Computed properties of Pb2ZnReO6 (Fm-3m)

This crystal was derived from Ba2ZnReO6 (Fm-3m) by replacing Ba by Pb.

PBE: plane-wave DFT (VASP), gave the structure
SevenNet-l3i5: machine-learned potential, relaxed for itself
PBEsol: plane-wave DFT (Quantum ESPRESSO), relaxed for itself

Computing times, on virtual CPUs of a shared server
Method | k-points | One run
PBE (VASP) | 6×6×6 | not given
PBEsol (Quantum ESPRESSO) | 6×6×6 | 2.8 min on 4 CPUs
MS2 (VASP) | 6×6×6 | not given
SevenNet-l3i5 | n/a | 1.2 s on 1 CPU
One run is the wall time to compute the 10-atom cell from scratch, at fixed geometry with those k-points, plus any analysis of its bands, orbitals and charges, which differs between methods.

A machine-learned potential finds that this structure, once disturbed, distorts and gains at least 35 meV per atom. PBE often misses the gap of magnetic compounds like this one. Bulk Pb2ZnReO6 was computed with parallel spins. At its relaxed geometry under PBE, one antiparallel start ends within 15 meV per magnetic atom, so the true order is left open.

The crystal is cubic (Fm-3m). Its primitive cell in JSON:
{"lattice_angstrom": [[0.0, 4.0367, 4.0367], [4.0367, 0.0, 4.0367], [4.0367, 4.0367, 0.0]], "species": ["O", "O", "O", "O", "O", "O", "Zn", "Pb", "Pb", "Re"], "fractional": [[0.2606, 0.2606, 0.7394], [0.7394, 0.2606, 0.2606], [0.2606, 0.7394, 0.2606], [0.2606, 0.7394, 0.7394], [0.7394, 0.2606, 0.7394], [0.7394, 0.7394, 0.2606], [0.0, 0.0, 0.0], [0.75, 0.75, 0.75], [0.25, 0.25, 0.25], [0.5, 0.5, 0.5]]}

Property | PBE | SevenNet-l3i5 | PBEsol
Formation energy (eV/atom) | −1.294 | −1.302 | n/a
Spin moment per atom (μB) | 0.06 | n/a | 0.00
Volume per atom (Å³) | 13.16 | 13.14 | n/a
Bulk modulus (GPa) | n/a | 130 | n/a

It has no band gap in PBE, and the states at the Fermi level are mainly Re d.

At 0 K, SevenNet-l3i5 finds it unstable, with imaginary vibration at the zone centre (down to 123i cm⁻¹).